Relaxed structures: NbRuCoNi

In NbRuCoNi, every Ru atom was replaced by Al or Ir. Each began in the structure of NbRuCoNi, and the atoms and the lattice relaxed within its symmetry.

NbRuCoNi (Pmmm), spin-polarized, relaxed in PBE (GPAW):
{"group": "Pmmm", "cell": {"a": 3.712, "b": 3.749, "c": 3.772}, "sites": [["Co", "1d", 0.5, 0, 0.5], ["Nb", "1a", 0, 0, 0], ["Ni", "1g", 0, 0.5, 0.5], ["Ru", "1f", 0.5, 0.5, 0]]}

NbAlCoNi (Pmmm), unstable to distortion according to a learned potential, relaxed in PBE (GPAW):
{"group": "Pmmm", "cell": {"a": 2.805, "b": 4.294, "c": 4.423}, "sites": [["Al", "1g", 0, 0.5, 0.5], ["Co", "1f", 0.5, 0.5, 0], ["Nb", "1a", 0, 0, 0], ["Ni", "1d", 0.5, 0, 0.5]]}

NbIrCoNi (Pmmm), spin-polarized, relaxed in PBE (GPAW):
{"group": "Pmmm", "cell": {"a": 3.709, "b": 3.748, "c": 3.814}, "sites": [["Co", "1f", 0.5, 0.5, 0], ["Ir", "1d", 0.5, 0, 0.5], ["Nb", "1a", 0, 0, 0], ["Ni", "1g", 0, 0.5, 0.5]]}

NbAlCoNi (Pmmm), held on the lattice of NbRuCoNi, spin-polarized, relaxed in PBEsol (VASP):
{"group": "Pmmm", "cell": {"a": 3.656, "b": 3.711, "c": 3.719}, "sites": [["Al", "1f", 0.5, 0.5, 0], ["Co", "1d", 0.5, 0, 0.5], ["Nb", "1a", 0, 0, 0], ["Ni", "1g", 0, 0.5, 0.5]]}

NbAlCoNi (Pmmm), held on the lattice of NbRuCoNi, spin-polarized, relaxed in PBE (GPAW):
{"group": "Pmmm", "cell": {"a": 3.711, "b": 3.749, "c": 3.772}, "sites": [["Al", "1f", 0.5, 0.5, 0], ["Co", "1d", 0.5, 0, 0.5], ["Nb", "1a", 0, 0, 0], ["Ni", "1g", 0, 0.5, 0.5]]}
